Relaxed structures from a DFT study of As on Ga's site in Ga2O3 (C2/m); octahedral Ga site

They can include metastable forms, forms that only their symmetry keeps from distorting, and reference structures, such as a clean host or a free molecule. Many lattices were held, and may come from another functional.

A supercell with the defect (1 As, 35 Ga and 54 O atoms, charge +2), relaxed in r2SCAN:
90
Lattice="0 9.1397 0 7.5287 4.5699 -5.651 -10.8849 0 -5.6579" pbc="T T T"
O -3.638 6.089 -9.94
O -3.634 9.138 -9.939
O -3.638 12.187 -9.94
Ga -2.681 4.568 -9.588
Ga -2.647 7.614 -9.642
Ga -2.647 10.663 -9.643
O 0.281 5.962 -9.152
O 0.281 12.317 -9.153
O -5.913 4.569 -9.117
O -5.921 7.623 -9.107
O 0.182 9.14 -9.087
O -5.923 10.655 -9.107
O -2.153 7.597 -7.867
O -2.154 10.679 -7.867
O -2.174 4.568 -7.836
Ga -5.403 7.633 -7.357
Ga -5.403 10.645 -7.357
Ga -5.452 4.569 -7.345
Ga 0.688 6.073 -7.279
Ga 0.675 9.139 -7.302
Ga 0.688 12.206 -7.278
O 1.663 7.605 -7.08
O 1.663 10.675 -7.081
O -4.47 3.043 -7.017
O 1.694 4.57 -7.036
O -4.47 6.096 -7.017
O -4.416 9.139 -7.026
Ga -8.701 1.545 -6.744
Ga -2.548 3.044 -6.679
Ga -8.664 4.568 -6.732
Ga 3.609 4.569 -6.697
Ga -2.548 6.093 -6.679
Ga -8.701 7.592 -6.745
Ga 3.589 7.614 -6.705
Ga -2.503 9.138 -6.714
Ga 3.588 10.663 -6.705
O -6.752 1.385 -5.959
O -0.656 3.047 -6
O -6.787 4.569 -6.014
O 5.489 4.568 -6.014
O -0.657 6.091 -6
O 5.488 7.616 -6.013
O -6.753 7.752 -5.96
O -0.65 9.139 -5.992
O 5.488 10.66 -6.013
O -8.803 3.003 -5.296
O -2.721 4.569 -5.286
O -8.803 6.135 -5.296
O 3.431 6.097 -5.312
O -2.723 7.624 -5.295
O 3.419 9.139 -5.307
O -2.723 10.654 -5.295
O 3.431 12.18 -5.312
O -8.739 9.139 -5.196
As -6.944 9.139 -4.651
Ga -6.956 3.086 -4.608
Ga -0.819 4.569 -4.581
Ga -6.956 6.054 -4.609
Ga 5.324 6.094 -4.619
Ga -0.813 7.617 -4.586
Ga 5.323 9.139 -4.63
Ga -0.813 10.661 -4.586
Ga 5.323 12.183 -4.619
O -5.077 3.045 -4.285
O 1.104 4.568 -4.257
O -5.077 6.093 -4.285
O 1.104 7.612 -4.264
O -5.135 9.139 -4.316
O 1.104 10.663 -4.264
Ga -4.049 1.545 -3.995
Ga 2.107 3.044 -3.992
Ga -4.059 4.569 -3.986
Ga 2.107 6.091 -3.993
Ga -4.049 7.593 -3.995
Ga 2.098 9.138 -3.982
O -1.174 3.043 -3.435
O -1.174 6.095 -3.435
O -1.174 9.139 -3.439
O -3.603 1.512 -2.228
O 2.617 3.037 -2.207
O -3.6 4.568 -2.213
O 2.617 6.098 -2.207
O -3.603 7.625 -2.228
O 2.548 9.138 -2.177
Ga -0.698 3.05 -1.661
Ga -0.698 6.087 -1.661
Ga -0.708 9.139 -1.667
O 0.298 1.519 -1.354
O 0.322 4.569 -1.37
O 0.298 7.619 -1.354

A supercell with the defect (1 As, 63 Ga and 96 O atoms, charge +2), relaxed in r2SCAN:
160
Lattice="0 -12.1863 0 10.8849 0 5.6579 -2.7817 -6.0931 11.3065" pbc="T T T"
O -0.281 -10.669 1.359
O -0.282 -7.621 1.364
O -0.282 -4.565 1.364
O -0.281 -1.517 1.359
Ga 0.673 -12.186 1.722
Ga 0.701 -9.141 1.67
Ga 0.703 -6.093 1.67
Ga 0.701 -3.045 1.67
O 3.643 -10.794 2.152
O 3.551 -7.625 2.219
O 3.551 -4.561 2.219
O 3.643 -1.392 2.152
O 1.205 -9.153 3.438
O 1.179 -6.092 3.446
O 1.206 -3.031 3.438
O 1.205 -12.185 3.463
Ga 4.049 -10.681 4.021
Ga 4.036 -7.612 4
Ga 4.036 -4.573 4
Ga 4.049 -1.504 4.021
O 5.026 -9.151 4.226
O 5.026 -3.033 4.226
O 5.054 -12.185 4.257
O 5.035 -6.092 4.274
Ga 0.806 -13.71 4.62
Ga 6.962 -12.186 4.623
Ga 0.806 -10.66 4.62
Ga 6.949 -9.14 4.608
Ga 0.818 -7.618 4.601
Ga 6.955 -6.092 4.605
Ga 0.818 -4.566 4.601
Ga 6.948 -3.045 4.608
O 2.706 -13.706 5.294
O 8.84 -12.186 5.297
O 2.706 -10.666 5.293
O 8.84 -9.145 5.295
O 2.705 -7.616 5.308
O 8.849 -6.093 5.295
O 2.705 -4.569 5.308
O 8.84 -3.041 5.295
O 0.65 -12.186 6.012
O 6.777 -10.659 6.003
O 0.654 -9.142 6.006
O 6.782 -7.619 6.003
O 0.649 -6.093 6.014
O 6.782 -4.567 6.003
O 0.654 -3.043 6.006
O 6.777 -1.526 6.003
Ga 2.536 -12.187 6.71
Ga 8.673 -10.661 6.703
Ga 2.54 -9.136 6.702
Ga 8.679 -7.616 6.7
Ga 2.537 -6.093 6.692
Ga 8.679 -4.57 6.7
Ga 2.54 -3.051 6.703
Ga 8.673 -1.526 6.703
O -1.683 -13.715 7.042
O 4.45 -12.186 7.02
O -1.683 -10.658 7.042
O 4.449 -9.136 7.025
O 4.444 -6.093 7.048
O 4.449 -3.05 7.025
O -1.677 -7.618 7.059
O -1.677 -4.57 7.059
Ga -0.678 -15.232 7.318
Ga 5.445 -13.71 7.324
Ga -0.693 -12.187 7.314
Ga 5.445 -10.662 7.324
Ga -0.678 -9.142 7.317
Ga 5.453 -7.615 7.32
Ga -0.68 -6.093 7.327
Ga 5.453 -4.571 7.32
O 2.183 -13.715 7.859
O 8.327 -12.186 7.859
O 2.183 -10.658 7.859
O 8.329 -9.14 7.86
O 2.162 -7.61 7.871
O 8.331 -6.093 7.862
O 2.162 -4.576 7.872
O 8.329 -3.046 7.86
O -0.179 -15.239 9.105
O 5.906 -13.71 9.104
O -0.199 -12.186 9.091
O 5.906 -10.662 9.104
O -0.178 -9.135 9.105
O 5.911 -7.623 9.103
O -0.243 -6.093 9.138
O 5.911 -4.563 9.103
Ga 2.655 -13.708 9.632
Ga 8.78 -12.186 9.644
Ga 2.655 -10.665 9.632
Ga 8.787 -9.14 9.643
Ga 2.702 -7.602 9.613
Ga 8.808 -6.092 9.64
Ga 2.702 -4.585 9.614
Ga 8.787 -3.045 9.643
O 9.789 -13.706 9.924
O 3.642 -12.186 9.938
O 9.789 -10.665 9.924
O 9.796 -7.622 9.934
O 9.796 -4.563 9.934
O 3.633 -15.238 9.957
O 3.633 -9.135 9.957
O 3.675 -6.094 9.957
Ga -0.607 -16.729 10.226
Ga -0.569 -13.698 10.244
Ga -0.569 -10.675 10.243
Ga -0.607 -7.645 10.225
Ga 5.567 -15.229 10.264
Ga 5.559 -12.186 10.265
Ga 5.567 -9.143 10.264
Ga 5.596 -6.093 10.255
O 1.35 -16.895 11.006
O 7.451 -15.239 10.959
O 1.314 -13.727 10.951
O 7.448 -12.186 10.96
O 1.314 -10.645 10.951
O 7.451 -9.133 10.959
O 1.35 -7.478 11.006
O 7.466 -6.093 10.956
O -0.706 -15.287 11.673
O 5.387 -13.715 11.67
O -0.733 -12.186 11.661
O 5.387 -10.657 11.67
O -0.706 -9.085 11.672
O 5.383 -7.603 11.671
O 5.383 -4.584 11.671
O -0.636 -6.093 11.77
Ga 1.151 -15.182 12.349
Ga 1.151 -9.191 12.349
As 1.162 -6.093 12.311
Ga 7.285 -13.711 12.364
Ga 1.137 -12.186 12.367
Ga 7.285 -10.663 12.364
Ga 7.297 -7.618 12.36
Ga 7.297 -4.57 12.36
O 3.034 -15.236 12.683
O 3.04 -12.186 12.687
O 3.034 -9.137 12.683
O 2.971 -6.094 12.652
Ga 4.062 -16.734 12.97
Ga 4.05 -13.704 12.974
Ga 4.05 -10.669 12.974
Ga 4.062 -7.64 12.97
O 6.927 -15.239 13.521
O 6.935 -12.187 13.525
O 6.927 -9.135 13.521
O 6.933 -6.094 13.516
O 4.503 -16.769 14.74
O 4.513 -13.715 14.75
O 4.513 -10.656 14.75
O 4.503 -7.603 14.74
Ga 7.394 -15.23 15.296
Ga 7.413 -12.187 15.3
Ga 7.393 -9.143 15.296
Ga 7.386 -6.094 15.291
O 8.391 -16.761 15.607
O 8.414 -13.718 15.589
O 8.413 -10.655 15.589
O 8.391 -7.612 15.607

A supercell with the defect (1 As, 35 Ga and 54 O atoms, charge +2), relaxed in HSE06:
90
Lattice="0 9.1259 0 7.529 4.563 -5.6313 -10.8985 0 -5.6559" pbc="T T T"
O -3.646 6.08 -9.927
O -3.641 9.126 -9.927
O -3.646 12.171 -9.926
Ga -2.697 4.563 -9.572
Ga -2.666 7.603 -9.628
Ga -2.665 10.649 -9.628
O -5.905 4.563 -9.098
O 0.286 5.947 -9.133
O -5.912 7.612 -9.088
O 0.188 9.126 -9.063
O -5.914 10.64 -9.088
O 0.286 12.305 -9.134
O -2.186 7.588 -7.855
O -2.187 10.664 -7.855
O -2.208 4.563 -7.822
Ga -5.455 4.563 -7.33
Ga 0.687 6.063 -7.261
Ga -5.403 7.624 -7.342
Ga 0.674 9.127 -7.281
Ga -5.403 10.629 -7.342
Ga 0.687 12.19 -7.261
O 1.652 7.593 -7.059
O 1.652 10.66 -7.059
O -4.484 3.039 -7
O 1.684 4.564 -7.013
O -4.484 6.088 -7
O -4.427 9.126 -7.011
Ga -8.722 1.545 -6.743
Ga -2.558 3.041 -6.668
Ga -8.678 4.563 -6.734
Ga 3.604 4.563 -6.684
Ga -2.557 6.085 -6.669
Ga -8.722 7.581 -6.743
Ga 3.582 7.603 -6.69
Ga -2.513 9.126 -6.704
Ga 3.582 10.649 -6.69
O -6.764 1.373 -5.956
O -0.665 3.045 -5.999
O -6.803 4.563 -6.017
O 5.483 4.563 -6.005
O -0.666 6.082 -5.999
O 5.485 7.607 -6.004
O -6.764 7.753 -5.957
O -0.661 9.126 -5.989
O 5.485 10.645 -6.003
O -8.812 2.996 -5.286
O -2.729 4.563 -5.266
O -8.812 6.13 -5.286
O 3.431 6.09 -5.289
O -2.732 7.611 -5.275
O 3.418 9.126 -5.282
O -2.732 10.641 -5.275
O 3.431 12.162 -5.289
O -8.744 9.126 -5.182
As -6.954 9.126 -4.656
Ga -6.969 3.083 -4.602
Ga -0.824 4.563 -4.569
Ga -6.969 6.044 -4.602
Ga 5.324 6.086 -4.601
Ga -0.819 7.606 -4.573
Ga 5.324 9.126 -4.612
Ga -0.819 10.646 -4.573
Ga 5.324 12.166 -4.601
O -5.09 3.042 -4.284
O 1.103 4.563 -4.252
O -5.09 6.084 -4.284
O 1.102 7.603 -4.259
O -5.148 9.126 -4.319
O 1.102 10.648 -4.259
Ga -4.068 1.544 -3.996
Ga 2.095 3.041 -3.989
Ga -4.078 4.563 -3.985
Ga 2.095 6.084 -3.989
Ga -4.068 7.582 -3.996
Ga 2.086 9.126 -3.976
O -1.158 3.041 -3.425
O -1.157 6.086 -3.425
O -1.159 9.126 -3.429
O -3.63 1.512 -2.233
O 2.595 3.033 -2.206
O -3.628 4.563 -2.216
O 2.595 6.093 -2.206
O -3.63 7.614 -2.233
O 2.525 9.126 -2.172
Ga -0.694 3.048 -1.655
Ga -0.694 6.079 -1.655
Ga -0.704 9.127 -1.661
O 0.32 4.564 -1.364
O 0.293 1.519 -1.349
O 0.293 7.609 -1.349

A supercell with the defect (1 As, 35 Ga and 54 O atoms, charge +2), relaxed in PBEsol:
90
Lattice="0 9.148 0 7.5225 4.574 -5.6366 -10.8866 0 -5.6577" pbc="T T T"
O -3.646 6.096 -9.928
O -3.641 9.147 -9.924
O -3.646 12.197 -9.927
Ga -2.697 4.573 -9.574
Ga -2.658 7.622 -9.629
Ga -2.657 10.673 -9.63
O -5.926 4.575 -9.108
O 0.26 5.978 -9.132
O -5.936 7.631 -9.098
O 0.165 9.149 -9.074
O -5.938 10.666 -9.098
O 0.26 12.32 -9.132
O -2.153 7.604 -7.858
O -2.154 10.689 -7.858
O -2.173 4.573 -7.827
Ga -5.4 7.64 -7.354
Ga -5.4 10.657 -7.354
Ga -5.454 4.574 -7.339
Ga 0.686 6.08 -7.264
Ga 0.67 9.149 -7.293
Ga 0.686 12.218 -7.264
O 1.657 7.614 -7.07
O 1.657 10.684 -7.071
O -4.474 3.048 -7.011
O 1.688 4.575 -7.027
O -4.474 6.101 -7.011
O -4.421 9.148 -7.017
Ga -8.709 1.547 -6.748
Ga -2.552 3.048 -6.675
Ga -8.669 4.573 -6.732
Ga 3.603 4.573 -6.689
Ga -2.552 6.099 -6.675
Ga -8.709 7.599 -6.748
Ga 3.582 7.622 -6.696
Ga -2.507 9.147 -6.709
Ga 3.582 10.673 -6.696
O -6.756 1.397 -5.96
O -0.661 3.051 -5.99
O -6.79 4.574 -6.011
O 5.482 4.574 -6
O -0.662 6.097 -5.99
O 5.481 7.625 -5.999
O -6.756 7.751 -5.961
O -0.654 9.148 -5.983
O 5.482 10.67 -5.999
O -8.809 3.009 -5.298
O -2.726 4.575 -5.281
O -8.809 6.14 -5.298
O 3.424 6.104 -5.302
O -2.727 7.631 -5.29
O 3.412 9.148 -5.297
O -2.727 10.667 -5.29
O 3.424 12.193 -5.302
O -8.755 9.148 -5.204
Ga -6.961 3.09 -4.606
Ga -0.825 4.575 -4.57
Ga -6.96 6.059 -4.606
Ga 5.316 6.101 -4.605
Ga -0.818 7.626 -4.576
As -6.948 9.149 -4.649
Ga 5.317 9.149 -4.615
Ga -0.818 10.673 -4.576
Ga 5.316 12.196 -4.605
O -5.08 3.049 -4.282
O -5.08 6.099 -4.282
O 1.099 7.62 -4.257
O -5.127 9.148 -4.308
O 1.099 10.675 -4.257
O 1.1 4.573 -4.25
Ga -4.052 1.55 -3.991
Ga 2.098 3.049 -3.985
Ga -4.066 4.574 -3.983
Ga 2.098 6.098 -3.985
Ga -4.052 7.598 -3.991
Ga 2.089 9.148 -3.976
O -1.186 3.048 -3.43
O -1.186 6.103 -3.43
O -1.187 9.149 -3.435
O -3.596 1.515 -2.227
O 2.619 3.042 -2.204
O -3.594 4.573 -2.214
O 2.619 6.105 -2.204
O -3.595 7.631 -2.227
O 2.549 9.147 -2.174
Ga -0.698 3.056 -1.66
Ga -0.698 6.095 -1.66
Ga -0.708 9.149 -1.668
O 0.292 1.523 -1.355
O 0.317 4.575 -1.369
O 0.292 7.627 -1.354
